Relaxed structures: MgAl2O4

In MgAl2O4, every Mg atom was replaced by Zn or Sn. Each began in the structure of MgAl2O4, and the atoms and the lattice relaxed within its symmetry.

MgAl2O4 (Cmcm), relaxed in LDA (SIESTA):
{"group": "Cmcm", "cell": {"a": 2.763, "b": 9.119, "c": 9.271}, "sites": [["Al", "8f", 0, 0.3655, 0.5729], ["Mg", "4c", 0, 0.1107, 0.75], ["O", "4a", 0, 0, 0], ["O", "4c", 0, 0.451, 0.75], ["O", "8f", 0, 0.2709, 0.1106]]}

SnAl2O4 (Cmcm), unstable to distortion according to a learned potential, relaxed in r2SCAN (VASP):
{"group": "Cmcm", "cell": {"a": 2.992, "b": 9.942, "c": 9.932}, "sites": [["Al", "8f", 0, 0.3517, 0.5701], ["O", "4a", 0, 0, 0], ["O", "4c", 0, 0.4159, 0.75], ["O", "8f", 0, 0.2567, 0.0957], ["Sn", "4c", 0, 0.0889, 0.75]]}

SnAl2O4 (Cmcm), unstable to distortion according to a learned potential, relaxed in LDA (SIESTA):
{"group": "Cmcm", "cell": {"a": 2.968, "b": 9.79, "c": 9.862}, "sites": [["Al", "8f", 0, 0.3552, 0.5701], ["O", "4a", 0, 0, 0], ["O", "4c", 0, 0.4142, 0.75], ["O", "8f", 0, 0.2593, 0.0966], ["Sn", "4c", 0, 0.0963, 0.75]]}
